Computed properties of BaRh4Sn6 (I-42m)

The starting structure is a calculated one from the Open Quantum Materials Database.

How was it computed?
Our DFT code relaxed the cell in r2SCAN, with our DFT code's soft PAW datasets, plane waves to 500 eV, Gaussian smearing of 0.1 eV. That geometry also served for the hybrid HSE06 (our DFT code). A copy was also relaxed with PBEsol (our DFT code) and the machine-learned potential PET-OMAD-S.

Computing times, on virtual CPUs of a shared AMD EPYC server
Method | k-points | One run
r2SCAN (our DFT code) | 6×6×6 | 2.4 min on 1 CPU
r2SCAN (VASP) | 6×6×6 | not given
PBEsol (our DFT code) | 6×6×6 | 88 s on 1 CPU
r2SCAN+SOC (our DFT code) | 6×6×6 | 3.4 min on 2 CPUs
HSE06 (our DFT code) | 6×6×6 | 1.9 min on 12 CPUs
HSE12s (our DFT code) | 6×6×6 | 2.6 min on 12 CPUs
PET-OMAD-S | n/a | under 1 s on 1 CPU
One run is the wall time to compute the 11-atom cell from scratch, at fixed geometry with those k-points, plus any analysis of its bands, orbitals and charges, which differs between methods.

HSE06 tends to make a metal's bands too wide and its moments too large, so a GGA is often nearer to measurement. The density of states is a broadened average over interpolated bands, and can be 20% or more from the value at the Fermi level itself.

Where are the atoms?
{"space_group": "I-42m (No. 121)", "abc_angstrom": [7.082, 7.082, 9.676], "angles": [90, 90, 90], "sites": [["Rh", "8i", 0.1728, 0.1728, 0.4151], ["Sn", "4c", 0, 0.5, 0], ["Sn", "8i", 0.3239, 0.3239, 0.1962], ["Ba", "2a", 0, 0, 0]]}

What does the calculation predict?
Property | r2SCAN | HSE06 | PBEsol | PET-OMAD-S
Formation energy (eV/atom) | −0.569 | n/a | −0.591 | −0.576
Volume per atom (Å³) | 22.06 | n/a | 21.57 | 21.45
Bulk modulus (GPa) | n/a | n/a | 111 | 107
Density of states within 0.4 eV of E_F (states/eV per atom) | 0.30 | 0.23 | 0.33 | n/a
Shear modulus (GPa) | n/a | n/a | 56 | 59
Debye temperature from elasticity (K) | n/a | n/a | 300 | 308
Highest phonon at Γ (cm⁻¹) | n/a | n/a | 240 | 235

It has no band gap in r2SCAN, and the states at the Fermi level are mainly Sn p and Rh d. It has none in HSE06 or HSE12s either.

What is known of its stability?
At 0 K, PBEsol finds no imaginary vibration at the zone centre.